Orthorhombic AuC6F5 from first principles

This crystal was built from AgC6F5 (Cmcm) by replacing Ag by Au.

Method
The geometry is from HSE06+D3 (VASP, 520 eV cutoff) under symmetry constraints. Single-point runs followed with r2SCAN (GPAW). Values from r2SCAN+D3(BJ) (VASP) and the machine-learned potential PET-MAD-S 1.6+D3(BJ) follow a separate relaxation.

Computing times, on virtual CPUs of a shared Intel Xeon server
Method | k-points | One run
HSE06+D3 (VASP) | 2×2×3 | not given
r2SCAN+D3(BJ) (VASP) | 3×3×4 | not given
r2SCAN (GPAW) | 3×3×4 | 14 min on 8 CPUs
DD-r2SCANH (VASP) | 2×2×2 | not given
HSE06+BSE (VASP) | 3×3×4 | not given
PET-MAD-S 1.6+D3(BJ) | n/a | under 1 s on 1 CPU
One run is the wall time to compute the 24-atom cell from scratch, at fixed geometry with those k-points, plus any analysis of its bands, orbitals and charges, which differs between methods. One run of DD-r2SCANH (VASP) leaves out the run for its permittivity. Semilocal runs correct the energies, forces and stresses of HSE06+D3 (VASP) for a coarse k-mesh, and a single run's time leaves them out. The time of a method with +BSE in its name includes its semilocal bands and screening, but not the run whose gap it borrows.

The formation energy's elemental references include diamond-cubic C. HSE06+D3 (VASP): In tests on layered crystals, this functional mostly had a layer's own lattice within 1%, but put the layers 2 to 3% too far apart. The HSE06+D3 k-mesh is coarse, which can put its gap about 0.05 eV off.

Properties
Method | Band gap (eV) | Formation energy (eV/atom) | Volume per atom (Å³) | Harmonic-mean electron mass (m_e)
HSE06+D3 | 2.81 | n/a | 13.53 | 0.936
r2SCAN+D3(BJ) | 1.98 | −0.675 | 12.76 | 0.899
PET-MAD-S 1.6+D3(BJ) | n/a | −0.694 | 13.05 | n/a
r2SCAN | 2.09 | n/a | n/a | n/a

In HSE06+D3 the gap is indirect; the valence edge is mainly Au d and C p. The hybrid DD-r2SCANH in the program VASP disagrees on the band gap, giving 3.98 eV. Excitons were added by the Bethe-Salpeter equation (HSE06+BSE, in VASP), on r2SCAN bands moved rigidly to the gap of HSE06+D3. In tests, such excitons' binding energies lay 10 to 90% above those of published calculations. The ions are held still. In a polar crystal their screening weakens the real binding, at times severalfold if it is well under 1 eV. HSE06's gap is often 1 to 3 eV too narrow in a wide-gap crystal, and about 1 eV in a thin film, which puts the excitons too low by as much, and an index up to 15% too high. In HSE06+BSE, the lowest direct exciton's binding energy is 0.99 eV and the lowest bright exciton's energy is 2.48 eV. The binding energy counts from the smallest direct gap, and that exciton is bright.

Stability
At 0 K, PET-MAD-S 1.6+D3(BJ) finds almost no stiffness against one strain.

Structure
The crystal is orthorhombic, Cmcm (No. 63), with a = 10.451 Å, b = 11.277 Å, c = 5.512 Å. Its sites are C 4c (0, 0.1461, 3/4), 4c (0, 0.6038, 1/4), 8g (0.3868, 0.2871, 1/4), 8g (0.3852, 0.1648, 1/4); F 4c (0, 0.4859, 1/4), 8g (0.2755, 0.1046, 1/4), 8g (0.2729, 0.3415, 1/4); Au 4a (0, 0, 0).